Pt3AgIn2 (P4/mmm)

This crystal was modelled from Pt3AgZn2 (P4/mmm) by replacing Zn by In.

VASP relaxed the cell in r2SCAN, with PBE PAW potentials (Ag, In_d, Pt), a 450 eV cutoff, Gaussian smearing of 0.1 eV. That geometry also served for the hybrid HSE06 (VASP). A copy was also relaxed with PBEsol (VASP) and the machine-learned potential PET-OMAD-S.

Computing times, on virtual CPUs of a shared Intel Xeon server
Method | k-points | One run
r2SCAN (VASP) | 13×13×4 | not given
PBEsol (VASP) | 13×13×4 | not given
MS2 (GPAW) | 13×13×4 | 2 min on 8 CPUs
HSE06 (VASP) | 10×10×4 | not given
PET-OMAD-S | n/a | under 1 s on 1 CPU
One run is the wall time to compute the 6-atom cell from scratch, at fixed geometry with those k-points, plus any analysis of its bands, orbitals and charges, which differs between methods. HSE06 (VASP) takes its exact exchange from every second k-point along each axis.

Optical values are for the mean permittivity over polarisations, from direct transitions, broadened by 0.1 eV or more, and lack excitons, local fields and phonons. They have a k-mesh of their own (24×24×8), which can leave them a few per cent off. Free electrons have Gaussian fillings of 0.2 eV here, and an assumed damping of 0.1 eV. In tests on known metals, the reflectance of orange or red light was typically 5 points off, but up to 30 in coloured ones such as copper and gold. In tests on known crystals, the index and extinction at 193 nm were typically 0.1 off, and at times 0.6. HSE06 tends to make a metal's bands too wide and its moments too large, so a GGA is often nearer to measurement. The density of states is a broadened average over interpolated bands, and can be 20% or more from the value at the Fermi level itself.

The crystal is tetragonal, P4/mmm (No. 123), with a = 3.034 Å, c = 11.196 Å. Its sites are In 2h (1/2, 1/2, 0.1717); Ag 1d (1/2, 1/2, 1/2); Pt 1a (0, 0, 0), 2g (0, 0, 0.3299).

Property | r2SCAN | HSE06 | PBEsol | PET-OMAD-S
Formation energy (eV/atom) | −0.342 | n/a | −0.277 | −0.277
Volume per atom (Å³) | 17.17 | n/a | 16.75 | 16.75
Reflectance at 589 nm (%) | 53.1 | n/a | 53.9 | n/a
Refractive index at 589 nm | 2.60 | n/a | 2.81 | n/a
Extinction coefficient at 193 nm | 1.98 | n/a | 2.14 | n/a
Bulk modulus (GPa) | n/a | n/a | 173 | 161
Density of states at E_F (states/eV per atom) | 0.39 | 0.29 | 0.39 | n/a
Shear modulus (GPa) | n/a | n/a | 36 | 41
Debye temperature from elasticity (K) | n/a | n/a | 202 | 216

It has no band gap in r2SCAN, and the states at the Fermi level are mainly Pt d. It has none in HSE06 either. In GPAW, PBEsol gives a refractive index at 589 nm of 2.52 (while in VASP it gives 2.81). GAM in the program VASP has no result, as it relaxes the crystal to another structure.

At 0 K, PBEsol finds no imaginary vibration at the zone centre.